Relaxed structures: TiNb2C2

In TiNb2C2, one C atom in 12 was replaced by Si or P. All runs used one cell of 30 atoms, in which the atoms and the lattice relaxed.

Si substituting for C in TiNb2C2 (C2/c), 1 in 12, relaxed in r2SCAN:
30
Lattice="0.9441 -4.7345 5.1506 0.9535 4.7275 5.1423 -7.2476 -0.0116 5.1864" pbc="T T T"
Si 0.402 0.818 2.593
Nb -4.081 -0.66 3.863
Ti -1.486 0.611 3.96
C -0.475 -0.754 5.134
C -5.875 -0.768 5.213
C -3.142 0.757 5.179
Nb 0.394 -2.284 6.295
Ti 0.407 3.962 6.299
Nb -4.862 0.61 6.427
Nb 0.499 0.681 6.431
Nb -4.937 -2.402 6.483
Ti -2.221 -0.657 6.477
Nb -2.251 2.336 6.464
C -1.33 0.769 7.735
C -1.312 3.927 7.715
C -3.981 -0.805 7.751
Nb -3.101 -2.36 9.033
Nb -0.377 -0.673 8.991
Ti -3.091 0.617 9.044
Nb -0.41 2.364 8.991
Nb -5.72 2.459 9.126
Nb -5.734 -0.764 9.155
C -2.211 -0.803 10.322
C -4.873 0.77 10.346
C 0.526 0.775 10.251
Ti -4.012 -0.656 11.632
Nb -1.288 0.626 11.584
C -5.801 -0.753 12.894
C -3.103 0.772 12.9
Ti -4.895 0.659 14.189

Si substituting for C in TiNb2C2 (C2/c), 1 in 12, relaxed in PBEsol:
30
Lattice="0.9406 -4.6995 5.1144 0.9508 4.6883 5.1021 -7.1846 -0.0144 5.1407" pbc="T T T"
Si 0.391 0.795 2.575
Nb -4.044 -0.664 3.833
Ti -1.477 0.617 3.932
C -0.464 -0.748 5.092
C -3.113 0.75 5.139
C -5.827 -0.763 5.17
Ti 0.406 3.914 6.243
Nb 0.399 -2.267 6.256
Nb -4.893 -2.379 6.43
Ti -2.198 -0.66 6.424
Nb -4.815 0.617 6.375
Nb 0.503 0.676 6.38
Nb -2.227 2.319 6.414
C -3.943 -0.8 7.688
C -1.311 0.761 7.675
C -1.289 3.896 7.654
Nb -0.369 -0.68 8.922
Nb -0.394 2.343 8.923
Nb -3.069 -2.349 8.961
Ti -3.06 0.617 8.972
Nb -5.668 2.431 9.044
Nb -5.678 -0.773 9.081
C -2.184 -0.8 10.243
C 0.534 0.764 10.173
C -4.825 0.761 10.262
Ti -3.965 -0.661 11.539
Nb -1.264 0.627 11.497
C -5.74 -0.764 12.788
C -3.07 0.761 12.8
Ti -4.844 0.648 14.077

P substituting for C in TiNb2C2 (C2/c), 1 in 12, relaxed in r2SCAN:
30
Lattice="0.9454 -4.7367 5.139 0.949 4.7305 5.1325 -7.2268 -0.0062 5.1741" pbc="T T T"
P 0.413 0.81 2.58
Nb -4.067 -0.658 3.858
Ti -1.453 0.612 3.934
C -0.471 -0.754 5.131
C -5.865 -0.77 5.193
C -3.126 0.769 5.162
Nb 0.415 -2.292 6.295
Ti 0.418 3.99 6.308
Nb -4.857 0.604 6.416
Nb 0.498 0.685 6.426
Nb -2.243 2.343 6.447
Ti -2.215 -0.653 6.456
C -3.971 -0.806 7.735
C -1.33 0.774 7.72
C -1.303 3.934 7.698
Nb -3.092 -2.358 9.015
Nb -0.379 -0.661 8.98
Ti -3.084 0.621 9.022
Nb -0.41 2.366 8.982
Nb -5.74 -0.75 9.125
Nb -5.725 2.454 9.095
C 0.535 0.78 10.238
C -2.207 -0.802 10.301
C -4.864 0.776 10.319
Ti -3.999 -0.646 11.599
Nb -1.287 0.635 11.562
Nb -3.974 2.328 11.595
C -5.783 -0.759 12.867
C -3.096 0.774 12.874
Ti -4.88 0.66 14.15

P substituting for C in TiNb2C2 (C2/c), 1 in 12, relaxed in PBEsol:
30
Lattice="0.941 -4.7064 5.1026 0.9473 4.6961 5.0918 -7.1601 -0.0105 5.1273" pbc="T T T"
P 0.404 0.796 2.562
Nb -4.027 -0.662 3.827
Ti -1.44 0.614 3.905
C -5.812 -0.768 5.15
C -0.459 -0.752 5.09
C -3.094 0.763 5.12
Nb 0.419 -2.279 6.258
Ti 0.422 3.953 6.255
Nb -4.877 -2.384 6.408
Ti -2.19 -0.657 6.403
Nb -4.81 0.609 6.363
Nb 0.503 0.678 6.375
Nb -2.216 2.325 6.396
C -1.279 3.902 7.635
C -3.93 -0.805 7.672
C -1.31 0.767 7.659
Nb -3.058 -2.351 8.942
Nb -0.369 -0.669 8.91
Ti -3.051 0.619 8.949
Nb -0.393 2.346 8.911
Nb -5.683 -0.754 9.047
Nb -5.67 2.428 9.012
C -2.179 -0.803 10.22
C -4.813 0.767 10.234
C 0.542 0.771 10.159
Ti -3.95 -0.652 11.506
Nb -1.261 0.632 11.472
C -5.718 -0.77 12.76
C -3.059 0.765 12.772
Ti -4.826 0.648 14.038
